Relaxed structures: HfTa2NbO8

Biaxial strain was applied to HfTa2NbO8 in the (100) plane. Positive strain is tensile. Indices refer to the conventional cell of the ordered crystal (Imm2). On the tetragonal axes of the simpler crystal in which Nb and Hf aren't told apart, (100) is of the type {100}. The atoms and the rest of the lattice relaxed, so that the only stress is the imposed one.

HfTa2NbO8 (Imm2), -0.8% biaxial strain in the (100) plane, relaxed in r2SCAN (VASP):
{"group": "Imm2", "cell": {"a": 6.833, "b": 6.883, "c": 6.04}, "sites": [["Hf", "2b", 0, 0.5, 0.7389], ["Nb", "2a", 0, 0, 0.0213], ["O", "4c", 0.2049, 0.5, 0.0018], ["O", "4c", 0.2074, 0.5, 0.4857], ["O", "4d", 0, 0.1987, 0.747], ["O", "4d", 0, 0.2199, 0.2736], ["Ta", "2a", 0, 0, 0.4865], ["Ta", "2b", 0, 0.5, 0.2373]]}

HfTa2NbO8 (Imm2), -0.8% biaxial strain in the (100) plane, relaxed in PBE (VASP):
{"group": "Imm2", "cell": {"a": 6.887, "b": 6.921, "c": 6.074}, "sites": [["Hf", "2b", 0, 0.5, 0.7391], ["Nb", "2a", 0, 0, 0.0194], ["O", "4c", 0.2052, 0.5, 0.0021], ["O", "4c", 0.2078, 0.5, 0.4855], ["O", "4d", 0, 0.1981, 0.7473], ["O", "4d", 0, 0.2188, 0.2737], ["Ta", "2a", 0, 0, 0.4873], ["Ta", "2b", 0, 0.5, 0.2369]]}

HfTa2NbO8 (Imm2), +0.8% biaxial strain in the (100) plane, relaxed in r2SCAN (VASP):
{"group": "Imm2", "cell": {"a": 6.773, "b": 6.994, "c": 6.137}, "sites": [["Hf", "2b", 0, 0.5, 0.7411], ["Nb", "2a", 0, 0, 0.022], ["O", "4c", 0.2017, 0.5, 0.0039], ["O", "4c", 0.204, 0.5, 0.4865], ["O", "4d", 0, 0.1988, 0.7444], ["O", "4d", 0, 0.2204, 0.272], ["Ta", "2a", 0, 0, 0.4825], ["Ta", "2b", 0, 0.5, 0.241]]}

HfTa2NbO8 (Imm2), +0.8% biaxial strain in the (100) plane, relaxed in PBE (VASP):
{"group": "Imm2", "cell": {"a": 6.829, "b": 7.033, "c": 6.172}, "sites": [["Hf", "2b", 0, 0.5, 0.7413], ["Nb", "2a", 0, 0, 0.0191], ["O", "4c", 0.2023, 0.5, 0.0038], ["O", "4c", 0.2048, 0.5, 0.4864], ["O", "4d", 0, 0.1979, 0.745], ["O", "4d", 0, 0.219, 0.2724], ["Ta", "2a", 0, 0, 0.4838], ["Ta", "2b", 0, 0.5, 0.2405]]}

HfTa2NbO8 (Imm2), +1.6% biaxial strain in the (100) plane, relaxed in r2SCAN (VASP):
{"group": "Imm2", "cell": {"a": 6.742, "b": 7.05, "c": 6.186}, "sites": [["Hf", "2b", 0, 0.5, 0.7422], ["Nb", "2a", 0, 0, 0.0232], ["O", "4c", 0.2002, 0.5, 0.005], ["O", "4c", 0.2026, 0.5, 0.4865], ["O", "4d", 0, 0.1991, 0.7431], ["O", "4d", 0, 0.2205, 0.2709], ["Ta", "2a", 0, 0, 0.4808], ["Ta", "2b", 0, 0.5, 0.2428]]}

HfTa2NbO8 (Imm2), +1.6% biaxial strain in the (100) plane, relaxed in PBE (VASP):
{"group": "Imm2", "cell": {"a": 6.799, "b": 7.089, "c": 6.221}, "sites": [["Hf", "2b", 0, 0.5, 0.7422], ["Nb", "2a", 0, 0, 0.0197], ["O", "4c", 0.2009, 0.5, 0.0047], ["O", "4c", 0.2035, 0.5, 0.4865], ["O", "4d", 0, 0.198, 0.744], ["O", "4d", 0, 0.2192, 0.2717], ["Ta", "2a", 0, 0, 0.4821], ["Ta", "2b", 0, 0.5, 0.2422]]}

HfTa2NbO8 (Imm2), +1.6% biaxial strain in the (100) plane, other dimensions held, relaxed in r2SCAN (VASP):
{"group": "Imm2", "cell": {"a": 6.803, "b": 7.05, "c": 6.186}, "sites": [["Hf", "2b", 0, 0.5, 0.7421], ["Nb", "2a", 0, 0, 0.0217], ["O", "4c", 0.2006, 0.5, 0.0046], ["O", "4c", 0.2028, 0.5, 0.4871], ["O", "4d", 0, 0.1985, 0.7432], ["O", "4d", 0, 0.2203, 0.2712], ["Ta", "2a", 0, 0, 0.4814], ["Ta", "2b", 0, 0.5, 0.2425]]}

HfTa2NbO8 (Imm2), +1.6% biaxial strain in the (100) plane, other dimensions held, relaxed in PBE (VASP):
{"group": "Imm2", "cell": {"a": 6.858, "b": 7.089, "c": 6.221}, "sites": [["Hf", "2b", 0, 0.5, 0.7419], ["Nb", "2a", 0, 0, 0.0184], ["O", "4c", 0.2013, 0.5, 0.0044], ["O", "4c", 0.2037, 0.5, 0.487], ["O", "4d", 0, 0.1974, 0.744], ["O", "4d", 0, 0.219, 0.2722], ["Ta", "2a", 0, 0, 0.4827], ["Ta", "2b", 0, 0.5, 0.2417]]}
